Relaxed structures: Fe2AgS3

The outermost plane of S on both faces of a (001) film of Fe2AgS3 was replaced by O, Se or Te. The film has 24 atoms in its cell. They relaxed, at the in-plane lattice that an earlier step gave it.

A (001) film of Fe2AgS3, about 11 Å thick, spin-polarized, relaxed in PBEsol:
24
Lattice="6.2394 0 0 0 6.1648 0 0 0 22.183" pbc="T T F"
S 2.406 1.025 6.435
S 4.88 4.504 6.944
Ag 2.906 3.13 7.463
Fe 3.642 6.081 7.815
S 5.566 1.266 8.14
Fe 1.45 0.885 8.365
S 1.655 4.929 8.678
Fe 5.815 5.383 8.669
Ag 4.822 2.933 9.725
S 2.371 1.849 10.137
S 4.564 5.272 10.328
Fe 2.593 5.897 10.299
S 5.883 2.189 11.855
Fe 1.615 2.814 11.884
S 1.836 4.932 12.046
Ag 5.625 6.015 12.458
S 2.553 1.846 13.505
Fe 4.632 2.3 13.514
Fe 2.758 3.967 13.818
S 4.881 4.349 14.043
Fe 0.566 2.999 14.368
Ag 1.302 0.048 14.72
S 5.567 1.422 15.239
S 1.802 4.107 15.748

A (001) film of Fe2AgS3, about 11 Å thick, with Se for the outermost S, spin-polarized, relaxed in PBEsol (doubtful):
24
Lattice="6.2394 0 0 0 6.1648 0 0 0 22.4021" pbc="T T F"
Se 2.343 1.008 6.349
S 4.893 4.52 7.026
Ag 2.942 3.12 7.572
Fe 3.631 6.072 7.909
S 5.551 1.265 8.251
Fe 1.438 0.89 8.469
S 1.652 4.936 8.781
Fe 5.802 5.379 8.775
Ag 4.816 2.929 9.846
S 2.372 1.86 10.233
S 4.553 5.27 10.439
Fe 2.581 5.903 10.41
S 5.894 2.188 11.963
Fe 1.627 2.821 11.992
S 1.836 4.943 12.169
Ag 5.631 6.012 12.556
S 2.556 1.854 13.621
Fe 4.645 2.297 13.627
Fe 2.769 3.972 13.933
S 4.896 4.348 14.151
Fe 0.576 2.99 14.494
Ag 1.266 0.038 14.831
S 5.555 1.438 15.376
Se 1.864 4.09 16.053

A (001) film of Fe2AgS3, about 11 Å thick, with Te for the outermost S, spin-polarized, relaxed in PBEsol (doubtful):
24
Lattice="6.2394 0 0 0 6.1648 0 0 0 22.4021" pbc="T T F"
Te 2.274 0.983 6.112
S 4.904 4.527 7.009
Ag 2.958 3.109 7.563
Fe 3.614 6.043 7.906
S 5.527 1.26 8.257
Fe 1.419 0.901 8.468
S 1.654 4.953 8.777
Fe 5.792 5.376 8.775
Ag 4.803 2.93 9.855
S 2.37 1.879 10.216
S 4.542 5.274 10.443
Fe 2.572 5.919 10.416
S 5.905 2.191 11.959
Fe 1.636 2.836 11.986
S 1.838 4.962 12.186
Ag 5.644 6.012 12.547
S 2.554 1.87 13.625
Fe 4.655 2.293 13.627
Fe 2.788 3.983 13.934
S 4.92 4.343 14.145
Fe 0.594 2.96 14.496
Ag 1.249 0.027 14.839
S 5.544 1.445 15.393
Te 1.933 4.066 16.29
